Relaxed structures: MoSSe

Biaxial strain was applied to MoSSe in the (0001) plane. Positive strain is tensile. The atoms and the rest of the lattice relaxed, so that the only stress is the imposed one.

MoSSe (P63mc), +0.75% biaxial strain in the (0001) plane, relaxed in PBE+D3(BJ) (VASP):
{"group": "P6_3mc", "cell": {"a": 3.236, "c": 12.336}, "sites": [["Mo", "2b", "1/3", "2/3", 0.255], ["S", "2b", "1/3", "2/3", 0.8783], ["Se", "2b", "1/3", "2/3", 0.6168]]}

MoSSe (P63mc), +1.5% biaxial strain in the (0001) plane, relaxed in PBE+D3(BJ) (VASP):
{"group": "P6_3mc", "cell": {"a": 3.26, "c": 12.303}, "sites": [["Mo", "2b", "1/3", "2/3", 0.255], ["S", "2b", "1/3", "2/3", 0.8779], ["Se", "2b", "1/3", "2/3", 0.6171]]}

MoSSe (P63mc), +2.25% biaxial strain in the (0001) plane, relaxed in PBE+D3(BJ) (VASP):
{"group": "P6_3mc", "cell": {"a": 3.284, "c": 12.27}, "sites": [["Mo", "2b", "1/3", "2/3", 0.255], ["S", "2b", "1/3", "2/3", 0.8776], ["Se", "2b", "1/3", "2/3", 0.6174]]}

MoSSe (P63mc), +2.25% biaxial strain in the (0001) plane, other dimensions held, relaxed in PBE+D3(BJ) (VASP):
{"group": "P6_3mc", "cell": {"a": 3.284, "c": 12.37}, "sites": [["Mo", "2b", "1/3", "2/3", 0.2549], ["S", "2b", "1/3", "2/3", 0.8767], ["Se", "2b", "1/3", "2/3", 0.6183]]}
